Relaxed structures: GeI2

The amount of Te in GeI2 was varied, by putting it in place of one I atom (site 2 of 3) in cells of 36 and 9 atoms. In each cell the atoms and the lattice relaxed.

GeI2 (R-3m), relaxed in rev-vdW-DF2 (VASP):
{"group": "R-3m", "cell": {"a": 4.234, "c": 20.787}, "sites": [["Ge", "3a", 0, 0, 0], ["I", "6c", 0, 0, 0.2482]]}

GeI2 (R-3m), relaxed in optPBE-vdW (VASP):
{"group": "R-3m", "cell": {"a": 4.304, "c": 21.285}, "sites": [["Ge", "3a", 0, 0, 0], ["I", "6c", 0, 0, 0.2498]]}

Te substituting for I (site 2 of 3) in GeI2 (R-3m), 4.17% Te, spin-polarized, relaxed in rev-vdW-DF2 (VASP):
{"group": "P3m1", "cell": {"a": 8.417, "c": 20.8}, "sites": [["Ge", "1a", 0, 0, 0.3327], ["Ge", "1b", "1/3", "2/3", 0], ["Ge", "1c", "2/3", "1/3", 0.6667], ["Ge", "3d", 0.1664, 0.3328, 0.6668], ["Ge", "3d", 0.3214, 0.1607, 0.0031], ["Ge", "3d", 0.5001, 0.0001, 0.3329], ["I", "1a", 0, 0, 0.5808], ["I", "1b", "1/3", "2/3", 0.2473], ["I", "1b", "1/3", "2/3", 0.7524], ["I", "1c", "2/3", "1/3", 0.4186], ["I", "1c", "2/3", "1/3", 0.9126], ["I", "3d", 0.0009, 0.5004, 0.0857], ["I", "3d", 0.1656, 0.3311, 0.9151], ["I", "3d", 0.1669, 0.3337, 0.4184], ["I", "3d", 0.3327, 0.1663, 0.2471], ["I", "3d", 0.3329, 0.1665, 0.7523], ["I", "3d", 0.5003, 0.0005, 0.581], ["Te", "1a", 0, 0, 0.0817]]}

Te substituting for I (site 2 of 3) in GeI2 (R-3m), 4.17% Te, spin-polarized, relaxed in optPBE-vdW (VASP):
{"group": "P3m1", "cell": {"a": 8.559, "c": 21.321}, "sites": [["Ge", "1a", 0, 0, 0.3326], ["Ge", "1b", "1/3", "2/3", 0.0003], ["Ge", "1c", "2/3", "1/3", 0.6664], ["Ge", "3d", 0, 0.5, 0.3328], ["Ge", "3d", 0.1663, 0.3327, 0.6669], ["Ge", "3d", 0.3205, 0.1603, 0.0031], ["I", "1a", 0, 0, 0.5826], ["I", "1b", "1/3", "2/3", 0.249], ["I", "1b", "1/3", "2/3", 0.7508], ["I", "1c", "2/3", "1/3", 0.4168], ["I", "1c", "2/3", "1/3", 0.9139], ["I", "3d", 0.0013, 0.5006, 0.0843], ["I", "3d", 0.1656, 0.3311, 0.9168], ["I", "3d", 0.1668, 0.3336, "5/12"], ["I", "3d", 0.3327, 0.1663, 0.2486], ["I", "3d", 0.333, 0.1665, 0.7506], ["I", "3d", 0.5002, 0.0004, 0.5827], ["Te", "1a", 0, 0, 0.08]]}

Te substituting for I (site 2 of 3) in GeI2 (R-3m), 4.17% Te, spin-polarized, relaxed in r2SCAN+rVV10 (VASP):
{"group": "P3m1", "cell": {"a": 8.391, "c": 20.874}, "sites": [["Ge", "1a", 0, 0, 0.3329], ["Ge", "1b", "1/3", "2/3", 0.0003], ["Ge", "1c", "2/3", "1/3", 0.6665], ["Ge", "3d", 0.1663, 0.3327, 0.6668], ["Ge", "3d", 0.3211, 0.1605, 0.0029], ["Ge", "3d", 0.5, 0.0001, 0.333], ["I", "1a", 0, 0, 0.5821], ["I", "1b", "1/3", "2/3", 0.2486], ["I", "1b", "1/3", "2/3", 0.7513], ["I", "1c", "2/3", "1/3", 0.4175], ["I", "1c", "2/3", "1/3", 0.9132], ["I", "3d", 0.0009, 0.5005, 0.0845], ["I", "3d", 0.1654, 0.3309, 0.9164], ["I", "3d", 0.1668, 0.3336, 0.4174], ["I", "3d", 0.3326, 0.1663, 0.7511], ["I", "3d", 0.3327, 0.1664, 0.2483], ["I", "3d", 0.5004, 0.0007, 0.5822], ["Te", "1a", 0, 0, 0.0799]]}

Te substituting for I (site 2 of 3) in GeI2 (R-3m), 16.7% Te, spin-polarized, relaxed in rev-vdW-DF2 (VASP):
9
Lattice="4.1426 0 0 -2.0713 3.5876 0 0 0 20.7056" pbc="T T T"
Ge 0 0 0.214
Te 0 2.392 1.711
I 0 0 4.999
Ge 0 2.392 6.816
I 2.071 1.196 8.624
I 0 2.392 12.017
Ge 2.071 1.196 13.838
I 0 0 15.638
I 2.071 1.196 18.966

Te substituting for I (site 2 of 3) in GeI2 (R-3m), 16.7% Te, spin-polarized, relaxed in optPBE-vdW (VASP):
9
Lattice="4.2122 0 0 -2.1061 3.6479 0 0 0 21.2665" pbc="T T T"
Ge 0 0 0.233
Te 0 2.432 1.731
I 0 0 5.181
Ge 0 2.432 7.007
I 2.106 1.216 8.821
I 0 2.432 12.368
Ge 2.106 1.216 14.198
I 0 0 16.007
I 2.106 1.216 19.519

Te substituting for I (site 2 of 3) in GeI2 (R-3m), 16.7% Te, spin-polarized, relaxed in r2SCAN+rVV10 (VASP):
9
Lattice="4.1279 0 0 -2.0639 3.5748 0 0 0 20.8427" pbc="T T T"
Ge 0 0 0.206
Te 0 2.383 1.678
I 0 0 5.08
Ge 0 2.383 6.879
I 2.064 1.192 8.668
I 0 2.383 12.121
Ge 2.064 1.192 13.923
I 0 0 15.706
I 2.064 1.192 19.111
